Relaxed structures: Ba2SrPbHf4O12

A uniaxial stress strained Ba2SrPbHf4O12 along [100]. Positive strain is tensile. Indices refer to the conventional cell of the ordered crystal (I4/mmm). On the tetragonal axes of the simpler crystal in which Pb and Sr aren't told apart, [100] is of the type <110>. The atoms and the rest of the lattice relaxed, so that the only stress is the imposed one.

Ba2SrPbHf4O12 (I4/mmm), -0.8% uniaxial strain along [100], relaxed in r2SCAN (VASP):
{"group": "Immm", "cell": {"a": 5.806, "b": 5.87, "c": 16.569}, "sites": [["Ba", "4i", 0, 0, 0.2498], ["Hf", "4j", 0, 0.5, 0.1235], ["Hf", "4j", 0, 0.5, 0.3765], ["O", "2b", 0, 0.5, 0.5], ["O", "2d", 0, 0.5, 0], ["O", "4j", 0, 0.5, 0.25], ["O", "16o", 0.2483, 0.2483, 0.377], ["Pb", "2a", 0, 0, 0], ["Sr", "2c", 0, 0, 0.5]]}

Ba2SrPbHf4O12 (I4/mmm), -0.8% uniaxial strain along [100], relaxed in PBE (Quantum ESPRESSO):
{"group": "Immm", "cell": {"a": 5.855, "b": 5.919, "c": 16.709}, "sites": [["Ba", "4j", 0, 0.5, 0.2502], ["Hf", "4i", 0, 0, 0.1235], ["Hf", "4i", 0, 0, 0.3765], ["O", "2a", 0, 0, 0], ["O", "2c", 0, 0, 0.5], ["O", "4i", 0, 0, 0.25], ["O", "16o", 0.2481, 0.2519, 0.1231], ["Pb", "2b", 0, 0.5, 0.5], ["Sr", "2d", 0, 0.5, 0]]}

Ba2SrPbHf4O12 (I4/mmm), -1.6% uniaxial strain along [100], relaxed in r2SCAN (VASP):
{"group": "Immm", "cell": {"a": 5.759, "b": 5.887, "c": 16.591}, "sites": [["Ba", "4j", 0, 0.5, 0.2502], ["Hf", "4i", 0, 0, 0.1235], ["Hf", "4i", 0, 0, 0.3765], ["O", "2a", 0, 0, 0], ["O", "2c", 0, 0, 0.5], ["O", "4i", 0, 0, 0.25], ["O", "16o", 0.2483, 0.2517, 0.123], ["Pb", "2b", 0, 0.5, 0.5], ["Sr", "2d", 0, 0.5, 0]]}

Ba2SrPbHf4O12 (I4/mmm), -1.6% uniaxial strain along [100], relaxed in PBE (Quantum ESPRESSO):
{"group": "Immm", "cell": {"a": 5.807, "b": 5.936, "c": 16.732}, "sites": [["Ba", "4i", 0, 0, 0.2498], ["Hf", "4j", 0, 0.5, 0.1235], ["Hf", "4j", 0, 0.5, 0.3765], ["O", "2b", 0, 0.5, 0.5], ["O", "2d", 0, 0.5, 0], ["O", "4j", 0, 0.5, 0.25], ["O", "16o", 0.2481, 0.2481, 0.3769], ["Pb", "2a", 0, 0, 0], ["Sr", "2c", 0, 0, 0.5]]}

Ba2SrPbHf4O12 (I4/mmm), -2.4% uniaxial strain along [100], relaxed in r2SCAN (VASP):
{"group": "Immm", "cell": {"a": 5.712, "b": 5.906, "c": 16.614}, "sites": [["Ba", "4j", 0, 0.5, 0.2502], ["Hf", "4i", 0, 0, 0.1235], ["Hf", "4i", 0, 0, 0.3765], ["O", "2a", 0, 0, 0], ["O", "2c", 0, 0, 0.5], ["O", "4i", 0, 0, 0.25], ["O", "16o", 0.2483, 0.2517, 0.123], ["Pb", "2b", 0, 0.5, 0.5], ["Sr", "2d", 0, 0.5, 0]]}

Ba2SrPbHf4O12 (I4/mmm), -2.4% uniaxial strain along [100], relaxed in PBE (Quantum ESPRESSO):
{"group": "Immm", "cell": {"a": 5.76, "b": 5.954, "c": 16.756}, "sites": [["Ba", "4j", 0, 0.5, 0.2502], ["Hf", "4i", 0, 0, 0.1235], ["Hf", "4i", 0, 0, 0.3765], ["O", "2a", 0, 0, 0], ["O", "2c", 0, 0, 0.5], ["O", "4i", 0, 0, 0.25], ["O", "16o", 0.2481, 0.2519, 0.1231], ["Pb", "2b", 0, 0.5, 0.5], ["Sr", "2d", 0, 0.5, 0]]}

Ba2SrPbHf4O12 (I4/mmm), -2.4% uniaxial strain along [100], other dimensions held, relaxed in r2SCAN (VASP):
{"group": "Immm", "cell": {"a": 5.712, "b": 5.853, "c": 16.547}, "sites": [["Ba", "4i", 0, 0, 0.2498], ["Hf", "4j", 0, 0.5, 0.1235], ["Hf", "4j", 0, 0.5, 0.3765], ["O", "2b", 0, 0.5, 0.5], ["O", "2d", 0, 0.5, 0], ["O", "4j", 0, 0.5, 0.25], ["O", "16o", 0.2483, 0.2483, 0.3771], ["Pb", "2a", 0, 0, 0], ["Sr", "2c", 0, 0, 0.5]]}

Ba2SrPbHf4O12 (I4/mmm), -2.4% uniaxial strain along [100], other dimensions held, relaxed in PBE (Quantum ESPRESSO):
{"group": "Immm", "cell": {"a": 5.76, "b": 5.902, "c": 16.686}, "sites": [["Ba", "4j", 0, 0.5, 0.2502], ["Hf", "4i", 0, 0, 0.1235], ["Hf", "4i", 0, 0, 0.3765], ["O", "2a", 0, 0, 0], ["O", "2c", 0, 0, 0.5], ["O", "4i", 0, 0, 0.25], ["O", "16o", 0.248, 0.252, 0.1231], ["Pb", "2b", 0, 0.5, 0.5], ["Sr", "2d", 0, 0.5, 0]]}
